Tetragonal Ag8Fe from first principles

This crystal was built from Pt8Ni (I4/mmm) by replacing Pt by Ag, then replacing Ni by Fe.

Method
The geometry is from PBEsol (420 eV cutoff) under symmetry constraints. Values from the hybrid HSE12 and the machine-learned potential SevenNet-l3i5 follow a separate relaxation.

Computing times, on virtual CPUs of a shared AMD EPYC server
Method | k-points | One run
PBEsol | 8×8×8 | 83 s on 1 CPU
r2SCAN | 8×8×8 | 71 s on 2 CPUs
HSE12 | 8×8×8 | 91 s on 16 CPUs
SevenNet-l3i5 | n/a | under 1 s on 1 CPU
PBEsol+DMFT (w2dynamics) | 10×10×10 | not given
One run is the wall time to compute the 9-atom cell from scratch, at fixed geometry with those k-points, plus any analysis of its bands, orbitals and charges, which differs between methods. DMFT's k-points and times are for primitive cells, which can have fewer atoms, and one run covers its bands and all the iterations of its loop.

PBEsol: This metal's shear constants change too much with the k-mesh or smearing to give. HSE12 tends to make a metal's bands too wide and its moments too large, so a GGA is often nearer to measurement. HSE12 is a refit of the screened hybrid HSE06, with more exact exchange. The density of states is a broadened average over interpolated bands, and can be 20% or more from the value at the Fermi level itself. Bulk Ag8Fe was computed with parallel spins. At its relaxed geometry under PBEsol, the lower of two antiparallel starts ends about 40 meV per magnetic atom lower, so the moment, gap and stability given are not the ground state's. A review of the runs doubts the density of states from r2SCAN, as the run may have ended in a false, metastable or unconverged electronic or spin state.

Structure
The crystal is tetragonal (I4/mmm). Its primitive cell in extended XYZ format, in Å:
9
Lattice="4.2768 4.2768 1.9952 -4.2768 -4.2768 1.9952 4.2768 -4.2768 -1.9952" pbc="T T T"
Fe 0 0 0
Ag 2.882 -2.882 0
Ag 1.395 -1.395 1.995
Ag -1.395 -1.395 1.995
Ag 1.395 1.395 1.995
Ag 0 -2.824 0
Ag 0 -5.729 0
Ag 2.824 0 0
Ag 5.729 0 0

Stability
At 0 K, PBEsol finds no imaginary vibration at the zone centre, though r2SCAN in a DFT program finds it unstable in this magnetic order. In PBEsol it is unstable against its elements.

Properties
Property | PBEsol | HSE12 | SevenNet-l3i5
Formation energy (eV/atom) | 0.164 | n/a | 0.128
Spin moment per atom (μB) | 0.33 | 0.42 | n/a
Volume per atom (Å³) | 16.22 | n/a | 17.53
Bulk modulus (GPa) | 122 | n/a | 104
Density of states at E_F (states/eV per atom) | 0.71 | 0.27 | n/a

It has no band gap in PBEsol. It has none in HSE12 either. Dynamical mean-field theory (PBEsol+DMFT in w2dynamics; U = 6.6 eV and J = 0.82 eV on Fe d) describes the paramagnet at 600 K. Such results depend on U and J. The paramagnet is a bad metal, in which d electrons of Fe scatter too strongly to form quasiparticles, so it has no mass enhancement. It has unscreened d moments of up to 2.8 μB.